Tetragonal RuRhNi from first principles

RuRhNi was derived from RuCoNi (I4mm; itself made from Ni by substitution) by replacing Co by Rh.

PBEsol: plane-wave DFT (VASP), gave the structure
PET-OMat-S: machine-learned potential, relaxed for itself

Computing times, on virtual CPUs of a shared server
Method | k-points | One run
PBEsol (VASP) | 15×15×15 | 2.2 min on 1 CPU
LAK (VASP) | 15×15×15 | 5.5 min on 2 CPUs
PET-OMat-S | n/a | under 1 s on 1 CPU
One run is the wall time to compute the 3-atom cell from scratch, at fixed geometry with those k-points, plus any analysis of its bands, orbitals and charges, which differs between methods.

The properties listed below are for a state with no moment on Ni. The plasma energy is the unscreened one, from the bands' slopes on the Fermi surface, which was sampled on a fine grid of its own, and not on the k-mesh. It is not the plasmon's energy, which is shifted by transitions between bands. Among metals that have been measured, Drude fits to optical data mostly come within 10% of such values for simple and noble metals. They are up to about 40% lower for transition metals and their compounds, and lower still for strongly correlated ones. The mean over directions is a root mean square. The product ρλ of resistivity and mean free path follows from the Fermi surface alone, which was sampled on a fine grid of its own, and not on the k-mesh. It assumes one mean free path λ for all electrons, and gives neither ρ nor λ by itself. The smaller it is, the less resistivity a thin film's or wire's surfaces add. As a guide to real films it is rough: among metals that have been measured, fits to resistivity against thickness match it for some, and are larger for most, at times tenfold. The mean over directions is a harmonic one.

The crystal is tetragonal (I4mm). Its primitive cell in POSCAR format:
RuRhNi
1.0
0 -2.6392 0
-2.6392 0 0
1.3196 -1.3196 -5.3837
Rh Ni Ru
1 1 1
Direct
0.3329 0.6671 0.3341
0.6638 0.3362 0.6724
0.0033 0.9967 0.9935

Method | Formation energy (eV/atom) | Volume per atom (Å³) | Drude plasma energy (mean over directions), in eV | Resistivity times mean free path, ρλ (mean over directions), in 10⁻¹⁶ Ω m²
PBEsol | 0.077 | 12.50 | 6.62 | 4.97
PET-OMat-S | 0.072 | 12.95 | n/a | n/a

It has no band gap in PBEsol, and the states at the Fermi level are mainly Ni d, Ru d and Rh d.

At 0 K, PET-OMat-S finds no imaginary vibration in a supercell of 48 atoms. In PBEsol it is unstable against its elements.